Relaxed structures: NiCO3

Shear strain was applied to NiCO3 between [11-20] and [1-100]. The strain is the decrease of the right angle between them, in hundredths of a radian. Only the atoms relaxed in the strained cells.

NiCO3 (R-3c), spin-polarized, relaxed in PBEsol (VASP):
{"group": "R-3c", "cell": {"a": 4.575, "c": 14.476}, "sites": [["C", "6a", 0, 0, 0.25], ["Ni", "6b", 0, 0, 0], ["O", "18e", 0, 0.2828, 0.25]]}

NiCO3 (R-3c), +1.5% shear strain between [11-20] and [1-100], spin-polarized, relaxed in PBEsol (VASP):
{"group": "P-1", "cell": {"a": 4.545, "b": 4.575, "c": 5.493, "alpha": 65.62, "beta": 65.67, "gamma": 60.65}, "sites": [["C", "2i", 0.2498, 0.2501, 0.25], ["Ni", "1a", 0, 0, 0], ["Ni", "1h", 0.5, 0.5, 0.5], ["O", "2i", 0.0345, 0.7505, 0.75], ["O", "2i", 0.2509, 0.5323, 0.25], ["O", "2i", 0.4688, 0.0307, 0.75]]}

NiCO3 (R-3c), +3% shear strain between [11-20] and [1-100], spin-polarized, relaxed in PBEsol (VASP):
{"group": "P-1", "cell": {"a": 4.515, "b": 4.575, "c": 5.485, "alpha": 65.8, "beta": 65.92, "gamma": 61.29}, "sites": [["C", "2i", 0.2496, 0.2502, 0.25], ["Ni", "1a", 0, 0, 0], ["Ni", "1h", 0.5, 0.5, 0.5], ["O", "2i", 0.0362, 0.751, 0.7499], ["O", "2i", 0.2519, 0.5319, 0.25], ["O", "2i", 0.4706, 0.0285, 0.7501]]}

NiCO3 (R-3c), +4.5% shear strain between [11-20] and [1-100], spin-polarized, relaxed in PBEsol (VASP):
{"group": "P-1", "cell": {"a": 4.486, "b": 4.576, "c": 5.476, "alpha": 65.99, "beta": 66.17, "gamma": 61.95}, "sites": [["C", "2i", 0.2494, 0.2502, 0.25], ["Ni", "1a", 0, 0, 0], ["Ni", "1h", 0.5, 0.5, 0.5], ["O", "2i", 0.038, 0.7516, 0.7498], ["O", "2i", 0.2528, 0.5314, 0.25], ["O", "2i", 0.4723, 0.0265, 0.7502]]}
